Relaxed structures: CoFe2Se4

Films of CoFe2Se4 with (010) faces were cut to different thicknesses. Each has the bulk's composition, and bare surfaces. The in-plane lattice was held at the bulk's, and all atoms relaxed.

The (010) surface of CoFe2Se4 (C2/m), 3.5 Å film, spin-polarized, relaxed in PBEsol (doubtful):
14
Lattice="10.4349 0.0027 0 -0.2749 5.9109 0 0 0 14.7336" pbc="T T F"
Se 1.3 1.43 6.143
Se 8.86 4.484 6.143
Se 6.405 1.462 6.25
Se 3.755 4.452 6.25
Co 0 0 7.342
Fe 7.837 0.008 7.341
Fe 2.323 5.906 7.341
Fe 2.482 2.962 7.392
Co 5.08 2.957 7.392
Fe 7.678 2.951 7.392
Se 9.11 1.498 8.484
Se 1.05 4.416 8.484
Se 3.78 1.527 8.591
Se 6.38 4.387 8.591

The (010) surface of CoFe2Se4 (C2/m), 5.2 Å film, spin-polarized, relaxed in PBEsol:
21
Lattice="10.4349 0.0027 0 -0.2749 5.9109 0 0 0 16.4672" pbc="T T F"
Se 6.471 1.255 6.219
Se 3.689 4.659 6.219
Se 1.5 0.792 6.555
Se 8.66 5.121 6.555
Co 5.08 2.957 6.823
Fe 2.499 2.887 6.985
Fe 7.661 3.027 6.985
Co 0 0 8.234
Fe 7.651 0.502 8.234
Se 3.96 1.615 8.234
Se 9.32 2.089 8.234
Se 0.84 3.825 8.234
Se 6.2 4.299 8.234
Fe 2.509 5.412 8.234
Fe 2.499 2.887 9.482
Fe 7.661 3.027 9.482
Co 5.08 2.957 9.644
Se 1.5 0.792 9.912
Se 8.66 5.121 9.912
Se 6.471 1.255 10.248
Se 3.689 4.659 10.248

The (010) surface of CoFe2Se4 (C2/m), 6.9 Å film, spin-polarized, relaxed in PBEsol:
28
Lattice="10.4349 0.0027 0 -0.2749 5.9109 0 0 0 18.2008" pbc="T T F"
Se 6.382 1.172 6.376
Se 3.778 4.742 6.376
Se 1.612 0.916 6.488
Se 8.548 4.997 6.488
Co 5.08 2.957 6.915
Fe 7.667 2.917 7.04
Fe 2.493 2.996 7.04
Co 0 0 7.964
Se 9.302 1.991 8.194
Se 0.858 3.923 8.194
Fe 7.678 0.323 8.293
Fe 2.482 5.59 8.293
Se 3.84 1.887 8.424
Se 6.32 4.027 8.424
Se 1.24 1.07 9.777
Se 8.92 4.843 9.777
Fe 7.837 2.636 9.908
Fe 2.323 3.278 9.908
Se 6.213 0.969 10.007
Se 3.947 4.945 10.007
Co 5.08 2.957 10.236
Fe 7.848 0.042 11.16
Fe 2.312 5.871 11.16
Co 0 0 11.286
Se 3.468 2.041 11.713
Se 6.692 3.873 11.713
Se 9.133 1.787 11.825
Se 1.027 4.126 11.825

The (010) surface of CoFe2Se4 (C2/m), 8.7 Å film, spin-polarized, relaxed in PBEsol:
35
Lattice="10.4349 0.0027 0 -0.2749 5.9109 0 0 0 19.9344" pbc="T T F"
Se 6.426 1.239 6.255
Se 3.734 4.675 6.255
Se 1.455 0.91 6.529
Se 8.705 5.004 6.529
Co 5.08 2.957 6.887
Fe 7.717 2.939 7.043
Fe 2.443 2.975 7.043
Fe 7.698 0.397 8.078
Fe 2.462 5.516 8.078
Co 0 0 8.219
Se 3.843 1.787 8.312
Se 9.302 2.053 8.314
Se 0.858 3.861 8.314
Se 6.317 4.126 8.312
Se 1.447 0.803 9.967
Se 6.417 1.033 9.967
Fe 7.821 2.86 9.967
Co 5.08 2.957 9.967
Fe 2.339 3.054 9.967
Se 3.743 4.881 9.967
Se 8.713 5.111 9.967
Se 3.843 1.787 11.622
Se 9.302 2.053 11.62
Se 0.858 3.861 11.62
Se 6.317 4.126 11.622
Co 0 0 11.716
Fe 7.698 0.397 11.856
Fe 2.462 5.516 11.856
Fe 7.717 2.939 12.891
Fe 2.443 2.975 12.891
Co 5.08 2.957 13.047
Se 1.455 0.91 13.405
Se 8.705 5.004 13.405
Se 6.426 1.239 13.679
Se 3.734 4.675 13.679
